Relaxed structures: Sb2SSeI2

One point defect at a time was put into Sb2SSeI2: S vacancy; S interstitial. The perfect cell has 24 atoms. Its lattice was held, and the atoms relaxed.

A neutral S interstitial in Sb2SSeI2 (Pmn21), 24-atom cell, relaxed in PBE+D3(BJ) (VASP):
25
Lattice="8.1623 0 0 0 -8.5484 0 -4.0811 0 -10.2511" pbc="T T T"
S 2.129 -3.477 -9.903
S -0.994 -4.307 -9.578
S -2.721 -3.291 -9.526
Sb 1.903 -1.126 -8.954
Sb -2.201 -0.87 -8.915
I 4.06 -6.415 -8.493
I 0.175 -6.861 -8.297
I -0.099 -2.194 -6.895
I 3.932 -2.147 -6.741
Sb -2.05 -5.296 -6.362
Sb 2.057 -5.286 -6.394
Se -2.069 -7.823 -5.667
Se 2.084 -7.815 -5.62
S -0.018 -5.041 -4.654
S 4.123 -5.043 -4.657
Sb 0.039 -7.422 -3.8
Sb 4.109 -7.442 -3.801
I 6.122 -1.924 -3.521
I 2.048 -2.01 -3.433
I 1.98 -6.211 -1.842
I 6.114 -6.201 -1.712
Sb -0.053 -3.075 -1.539
Sb 4.281 -3.363 -1.359
Se -0.1 -0.579 -0.595
Se 3.918 -0.824 -0.531
